Relaxed structures: HgCdS2

Shear strain was applied to HgCdS2 between [0001] and [11-20]. The strain is the decrease of the right angle between them, in hundredths of a radian. Indices refer to the conventional cell of the ordered crystal (P63mc). Only the atoms relaxed in the strained cells.

HgCdS2 (P63mc), +0.75% shear strain between [0001] and [11-20], relaxed in PBEsol (VASP):
{"group": "Cc", "cell": {"a": 4.148, "b": 7.184, "c": 13.513, "beta": 90.43}, "sites": [["Cd", "4a", 0.4996, 0.1667, 0.2509], ["Hg", "4a", 0.499, 0.5, 0.4997], ["S", "4a", 0.0006, 0.3333, 0.5633], ["S", "4a", 0.0009, 0, 0.8111]]}

HgCdS2 (P63mc), +1.5% shear strain between [0001] and [11-20], relaxed in PBEsol (VASP):
{"group": "Cc", "cell": {"a": 4.148, "b": 7.184, "c": 13.513, "beta": 90.86}, "sites": [["Cd", "4a", 0.4991, 0.1667, 0.2509], ["Hg", "4a", 0.4979, 0.4999, 0.4997], ["S", "4a", 0.0013, 0.3332, 0.5633], ["S", "4a", 0.0017, 0, 0.8111]]}

HgCdS2 (P63mc), +2.25% shear strain between [0001] and [11-20], relaxed in PBEsol (VASP):
{"group": "Cc", "cell": {"a": 4.148, "b": 7.184, "c": 13.514, "beta": 91.29}, "sites": [["Cd", "4a", 0.4985, 0.1666, 0.2509], ["Hg", "4a", 0.4971, 0.4998, 0.4997], ["S", "4a", 0.002, 0.3332, 0.5633], ["S", "4a", 0.0024, 0, 0.8111]]}
